Computed properties of ZrVS2Te2 (P3m1)

ZrVS2Te2 was built from MoVS2Te2 (P3m1; itself made from MoTe2 by substitution) by replacing Mo by Zr.

Method
Structure relaxed by PBE+D3(BJ) in the program VASP.

Computing times, on virtual CPUs of a shared server
Method | k-points | One run
PBE+D3(BJ) (VASP) | 14×14×3 | 3.7 min on 2 CPUs
One run is the wall time to compute the 6-atom cell from scratch, at fixed geometry with those k-points, plus any analysis of its bands, orbitals and charges, which differs between methods.

The density of states is a broadened average over interpolated bands, and can be 20% or more from the value at the Fermi level itself. The formation energy's elemental references include the S8 molecule. Bulk ZrVS2Te2 was computed with parallel spins. At its relaxed geometry under PBE+D3(BJ), one antiparallel start ends within 15 meV per magnetic atom, so the true order is left open.

Structure
The crystal is trigonal (P3m1). Its primitive cell in fractional coordinates:
a, b, c = 3.501, 3.501, 12.559 Å; α, β, γ = 90°, 90°, 120°
S 0.6667 0.3333 0.9055
S 0.3333 0.6667 0.1158
V 0.6667 0.3333 0.2118
Zr 0.3333 0.6667 0.7889
Te 0.3333 0.6667 0.3591
Te 0.6667 0.3333 0.6189

Properties
Property | PBE+D3(BJ)
Formation energy (eV/atom) | −0.843
Spin moment per atom (μB) | 0.04
Volume per atom (Å³) | 22.22
Density of states at E_F (states/eV per atom) | 0.61

It has no band gap in PBE+D3(BJ), and the states at the Fermi level are mainly V d and Zr d.